Orthorhombic RbTlAu2I4 from first principles

The starting structure is a calculated one from the Alexandria database (agm004788948).

How was it computed?
Structure relaxed by HSE06 in the program VASP. Also run on that structure: TPSS (VASP). Relaxed separately: r2SCAN (VASP) and the machine-learned potential PET-OMAD-S.

Computing times, on virtual CPUs of a shared Intel Xeon server
Method | k-points | One run
HSE06 (VASP) | 3×3×3 | 7 min on 12 CPUs
r2SCAN (VASP) | 5×5×5 | 4.9 min on 4 CPUs
TPSS (VASP) | 5×5×5 | 15 min on 2 CPUs
LC-ωPBE (VASP) | 2×2×2 | 4 min on 16 CPUs
PET-OMAD-S | n/a | under 1 s on 1 CPU
One run is the wall time to compute the 8-atom cell from scratch, at fixed geometry with those k-points, plus any analysis of its bands, orbitals and charges, which differs between methods. Semilocal runs correct the energies, forces and stresses of HSE06 (VASP) and LC-ωPBE (VASP) for a coarse k-mesh, and a single run's time leaves them out.

Spin-orbit coupling is left out of the properties listed below, though the crystal holds I and Tl. The formation energy's elemental references include the I2 molecule.

Where are the atoms?
data_RbTlAu2I4
_symmetry_space_group_name_H-M 'I222'
_symmetry_Int_Tables_number 23
_cell_length_a 8.491
_cell_length_b 8.937
_cell_length_c 9.203
_cell_angle_alpha 90
_cell_angle_beta 90
_cell_angle_gamma 90
loop_
_atom_site_label
_atom_site_fract_x
_atom_site_fract_y
_atom_site_fract_z
Rb1 0 0 0
I1 0.2814 0.1978 0.2971
Au1 0 0.5 0.1758
Tl1 0 0 0.5

Rb has 8 I at 3.77 to 4.04 Å; Tl has 4 I at 3.51 Å.

What does the calculation predict?
Method | Band gap (eV) | Formation energy (eV/atom) | Volume per atom (Å³) | Harmonic-mean hole mass (m_e)
HSE06 | 3.77 | −0.741 | 43.65 | n/a
r2SCAN | 2.78 | −0.787 | 40.84 | 1.86
PET-OMAD-S | n/a | −0.615 | 37.80 | n/a
TPSS | 2.96 | n/a | n/a | n/a

LC-ωPBE typically makes a semiconductor's gap 4.5 eV too wide. The hybrid LC-ωPBE in the program VASP disagrees on the band gap, giving 8.33 eV. Local-orbital LDA in the program SIESTA disagrees on the harmonic-mean hole mass, giving 2.71 m_e.

What is known of its stability?
At 0 K, PET-OMAD-S finds almost no stiffness against one strain.